Mo2PSe2 (R-3m)

Mo2PSe2 was derived from Mo2PTe2 (R-3m; itself made from Ti2Te2P by substitution) by replacing Te by Se.

How was it computed?
The geometry is from PBE+D3(BJ) (VASP, 450 eV cutoff) under symmetry constraints. Values from r2SCAN+rVV10 (VASP) follow a separate relaxation.

Computing times, on virtual CPUs of a shared server
Method | k-points | One run
PBE+D3(BJ) (VASP) | 12×12×12 | 2.2 min on 2 CPUs
r2SCAN+rVV10 (VASP) | 12×12×12 | 2.1 min on 12 CPUs
One run is the wall time to compute the 5-atom cell from scratch, at fixed geometry with those k-points, plus any analysis of its bands, orbitals and charges, which differs between methods.

A machine-learned potential finds that this structure, once disturbed, distorts and gains at least 215 meV per atom. The density of states is a broadened average over interpolated bands, and can be 20% or more from the value at the Fermi level itself. The formation energy's elemental references include orthorhombic P.

What does the calculation predict?
Property | PBE+D3(BJ) | r2SCAN+rVV10
Formation energy (eV/atom) | −0.287 | n/a
Volume per atom (Å³) | 18.16 | 19.01
Density of states at E_F (states/eV per atom) | 0.82 | 0.80

It has no band gap in PBE+D3(BJ), and the states at the Fermi level are mainly Mo d.

Where are the atoms?
The crystal is trigonal (R-3m). Its primitive cell in POSCAR format:
Mo2PSe2
1.0
1.814 3.1419 0
-1.814 3.1419 0
0 -2.0946 7.9681
P Mo Se
1 2 2
Direct
0 0 0
0.6202 0.6202 0.8607
0.3798 0.3798 0.1393
0.2188 0.2188 0.6563
0.7812 0.7812 0.3437